Relaxed structures: HfZr2Ti3N6

Biaxial strain was applied to HfZr2Ti3N6 in the (001) plane. Positive strain is tensile. Indices refer to the conventional cell of the ordered crystal (Cm). The atoms and the rest of the lattice relaxed, so that the only stress is the imposed one.

HfZr2Ti3N6 (Cm), relaxed in r2SCAN (VASP):
{"group": "Cm", "cell": {"a": 16.152, "b": 3.126, "c": 5.429, "beta": 109.63}, "sites": [["Hf", "2a", 0.1691, 0.5, 0.334], ["N", "2a", 0.0798, 0.5, 0.9244], ["N", "2a", 0.0834, 0, 0.4054], ["N", "2a", 0.2551, 0, 0.2586], ["N", "2a", 0.2556, 0.5, 0.7506], ["N", "2a", 0.4119, 0.5, 0.5875], ["N", "2a", 0.4142, 0, 0.0733], ["Ti", "2a", 0.3341, 0.5, 0.1599], ["Ti", "2a", 0.3367, 0, 0.6772], ["Ti", "2a", 0.4956, 0.5, 0.997], ["Zr", "2a", 0.169, 0, 0.8368], ["Zr", "2a", 0.4956, 0, 0.4952]]}

HfZr2Ti3N6 (Cm), relaxed in PBEsol (VASP):
{"group": "Cm", "cell": {"a": 16.042, "b": 3.103, "c": 5.386, "beta": 109.61}, "sites": [["Hf", "2a", 0.1693, 0.5, 0.3344], ["N", "2a", 0.0792, 0.5, 0.924], ["N", "2a", 0.0828, 0, 0.4046], ["N", "2a", 0.2561, 0, 0.2585], ["N", "2a", 0.2562, 0.5, 0.7527], ["N", "2a", 0.4116, 0.5, 0.5875], ["N", "2a", 0.4141, 0, 0.0726], ["Ti", "2a", 0.3343, 0.5, 0.1607], ["Ti", "2a", 0.3364, 0, 0.6763], ["Ti", "2a", 0.4957, 0.5, 0.9967], ["Zr", "2a", 0.1687, 0, 0.8365], ["Zr", "2a", 0.4957, 0, 0.4953]]}

HfZr2Ti3N6 (Cm), -3% biaxial strain in the (001) plane, relaxed in r2SCAN (VASP):
{"group": "Cm", "cell": {"a": 15.667, "b": 3.032, "c": 5.524, "beta": 109.47}, "sites": [["Hf", "2a", 0.3303, 0, 0.6678], ["N", "2a", 0.0851, 0.5, 0.9239], ["N", "2a", 0.0888, 0, 0.4098], ["N", "2a", 0.2435, 0.5, 0.743], ["N", "2a", 0.2448, 0, 0.2545], ["N", "2a", 0.4165, 0.5, 0.5938], ["N", "2a", 0.4213, 0, 0.0742], ["Ti", "2a", 0.004, 0, 0.0024], ["Ti", "2a", 0.1622, 0.5, 0.3162], ["Ti", "2a", 0.1673, 0, 0.8472], ["Zr", "2a", 0.0049, 0.5, 0.5044], ["Zr", "2a", 0.3315, 0.5, 0.1626]]}

HfZr2Ti3N6 (Cm), -3% biaxial strain in the (001) plane, relaxed in PBEsol (VASP):
{"group": "Cm", "cell": {"a": 15.561, "b": 3.009, "c": 5.482, "beta": 109.61}, "sites": [["Hf", "2a", 0.17, 0.5, 0.3328], ["N", "2a", 0.0784, 0.5, 0.9254], ["N", "2a", 0.083, 0, 0.4054], ["N", "2a", 0.2557, 0.5, 0.7481], ["N", "2a", 0.2574, 0, 0.2567], ["N", "2a", 0.4109, 0.5, 0.5899], ["N", "2a", 0.4149, 0, 0.0751], ["Ti", "2a", 0.3332, 0.5, 0.1536], ["Ti", "2a", 0.3374, 0, 0.6827], ["Ti", "2a", 0.496, 0.5, 0.9977], ["Zr", "2a", 0.1683, 0, 0.8368], ["Zr", "2a", 0.4951, 0, 0.4957]]}

HfZr2Ti3N6 (Cm), -1.5% biaxial strain in the (001) plane, relaxed in r2SCAN (VASP):
{"group": "Cm", "cell": {"a": 15.91, "b": 3.079, "c": 5.472, "beta": 109.48}, "sites": [["Hf", "2a", 0.1694, 0.5, 0.3332], ["N", "2a", 0.0792, 0.5, 0.925], ["N", "2a", 0.0835, 0, 0.4059], ["N", "2a", 0.2554, 0.5, 0.7482], ["N", "2a", 0.2558, 0, 0.2579], ["N", "2a", 0.4115, 0.5, 0.5887], ["N", "2a", 0.4146, 0, 0.0746], ["Ti", "2a", 0.3335, 0.5, 0.1567], ["Ti", "2a", 0.3372, 0, 0.6802], ["Ti", "2a", 0.4958, 0.5, 0.9972], ["Zr", "2a", 0.1688, 0, 0.8371], ["Zr", "2a", 0.4954, 0, 0.4953]]}

HfZr2Ti3N6 (Cm), -1.5% biaxial strain in the (001) plane, relaxed in PBEsol (VASP):
{"group": "Cm", "cell": {"a": 15.802, "b": 3.056, "c": 5.431, "beta": 109.55}, "sites": [["Hf", "2a", 0.1696, 0.5, 0.3337], ["N", "2a", 0.0788, 0.5, 0.9246], ["N", "2a", 0.0829, 0, 0.4051], ["N", "2a", 0.256, 0.5, 0.7505], ["N", "2a", 0.2567, 0, 0.2577], ["N", "2a", 0.4112, 0.5, 0.5886], ["N", "2a", 0.4145, 0, 0.0738], ["Ti", "2a", 0.3338, 0.5, 0.1576], ["Ti", "2a", 0.3368, 0, 0.6793], ["Ti", "2a", 0.4958, 0.5, 0.9971], ["Zr", "2a", 0.1685, 0, 0.8367], ["Zr", "2a", 0.4954, 0, 0.4955]]}

HfZr2Ti3N6 (Cm), +1.5% biaxial strain in the (001) plane, relaxed in r2SCAN (VASP):
{"group": "Cm", "cell": {"a": 16.277, "b": 3.173, "c": 5.393, "beta": 108.69}, "sites": [["Hf", "2a", 0.3311, 0, 0.9969], ["N", "2a", 0.0861, 0.5, 0.2446], ["N", "2a", 0.0877, 0, 0.7618], ["N", "2a", 0.2445, 0, 0.2415], ["N", "2a", 0.2456, 0.5, 0.7508], ["N", "2a", 0.4167, 0.5, 0.2384], ["N", "2a", 0.4196, 0, 0.7631], ["Ti", "2a", 0.0046, 0, 0.0055], ["Ti", "2a", 0.1636, 0.5, 0.0022], ["Ti", "2a", 0.1655, 0, 0.4933], ["Zr", "2a", 0.0042, 0.5, 0.5035], ["Zr", "2a", 0.3309, 0.5, 0.4985]]}

HfZr2Ti3N6 (Cm), +1.5% biaxial strain in the (001) plane, relaxed in PBEsol (VASP):
{"group": "Cm", "cell": {"a": 16.179, "b": 3.149, "c": 5.35, "beta": 108.72}, "sites": [["Hf", "2a", 0.3309, 0, 0.9968], ["N", "2a", 0.0862, 0.5, 0.2442], ["N", "2a", 0.088, 0, 0.7626], ["N", "2a", 0.2438, 0, 0.242], ["N", "2a", 0.2445, 0.5, 0.7486], ["N", "2a", 0.4173, 0.5, 0.2389], ["N", "2a", 0.4203, 0, 0.7638], ["Ti", "2a", 0.0044, 0, 0.0047], ["Ti", "2a", 0.1638, 0.5, 0.002], ["Ti", "2a", 0.1656, 0, 0.4941], ["Zr", "2a", 0.0041, 0.5, 0.5034], ["Zr", "2a", 0.3311, 0.5, 0.4988]]}

HfZr2Ti3N6 (Cm), +3% biaxial strain in the (001) plane, relaxed in r2SCAN (VASP):
{"group": "Cm", "cell": {"a": 16.398, "b": 3.219, "c": 5.363, "beta": 107.74}, "sites": [["Hf", "2a", 0.3314, 0, 0.9979], ["N", "2a", 0.0863, 0.5, 0.2443], ["N", "2a", 0.0873, 0, 0.7599], ["N", "2a", 0.2446, 0, 0.2435], ["N", "2a", 0.2461, 0.5, 0.7531], ["N", "2a", 0.4168, 0.5, 0.2382], ["N", "2a", 0.419, 0, 0.7613], ["Ti", "2a", 0.0045, 0, 0.0048], ["Ti", "2a", 0.1637, 0.5, 0.0009], ["Ti", "2a", 0.1654, 0, 0.4947], ["Zr", "2a", 0.004, 0.5, 0.5031], ["Zr", "2a", 0.3308, 0.5, 0.4984]]}

HfZr2Ti3N6 (Cm), +3% biaxial strain in the (001) plane, relaxed in PBEsol (VASP):
{"group": "Cm", "cell": {"a": 16.313, "b": 3.196, "c": 5.318, "beta": 107.82}, "sites": [["Hf", "2a", 0.3311, 0, 0.9978], ["N", "2a", 0.0864, 0.5, 0.244], ["N", "2a", 0.0876, 0, 0.7608], ["N", "2a", 0.2439, 0, 0.2437], ["N", "2a", 0.245, 0.5, 0.7508], ["N", "2a", 0.4175, 0.5, 0.2387], ["N", "2a", 0.4197, 0, 0.7622], ["Ti", "2a", 0.0042, 0, 0.0036], ["Ti", "2a", 0.1639, 0.5, 0.0009], ["Ti", "2a", 0.1657, 0, 0.4959], ["Zr", "2a", 0.004, 0.5, 0.5028], ["Zr", "2a", 0.331, 0.5, 0.4989]]}

HfZr2Ti3N6 (Cm), +3% biaxial strain in the (001) plane, other dimensions held, relaxed in r2SCAN (VASP):
{"group": "Cm", "cell": {"a": 16.446, "b": 3.219, "c": 5.447, "beta": 108.28}, "sites": [["Hf", "2a", 0.3314, 0, 0.9973], ["N", "2a", 0.0861, 0.5, 0.2447], ["N", "2a", 0.0873, 0, 0.7605], ["N", "2a", 0.2451, 0, 0.2425], ["N", "2a", 0.2466, 0.5, 0.7528], ["N", "2a", 0.4164, 0.5, 0.2385], ["N", "2a", 0.4188, 0, 0.7611], ["Ti", "2a", 0.0049, 0, 0.0064], ["Ti", "2a", 0.1633, 0.5, 0.0021], ["Ti", "2a", 0.1653, 0, 0.4925], ["Zr", "2a", 0.0043, 0.5, 0.5037], ["Zr", "2a", 0.3306, 0.5, 0.498]]}

HfZr2Ti3N6 (Cm), +3% biaxial strain in the (001) plane, other dimensions held, relaxed in PBEsol (VASP):
{"group": "Cm", "cell": {"a": 16.334, "b": 3.196, "c": 5.404, "beta": 108.25}, "sites": [["Hf", "2a", 0.3312, 0, 0.9973], ["N", "2a", 0.0862, 0.5, 0.2442], ["N", "2a", 0.0876, 0, 0.7614], ["N", "2a", 0.2443, 0, 0.243], ["N", "2a", 0.2454, 0.5, 0.7506], ["N", "2a", 0.4171, 0.5, 0.2389], ["N", "2a", 0.4195, 0, 0.7621], ["Ti", "2a", 0.0045, 0, 0.0048], ["Ti", "2a", 0.1635, 0.5, 0.0017], ["Ti", "2a", 0.1656, 0, 0.4941], ["Zr", "2a", 0.0042, 0.5, 0.5034], ["Zr", "2a", 0.3309, 0.5, 0.4986]]}
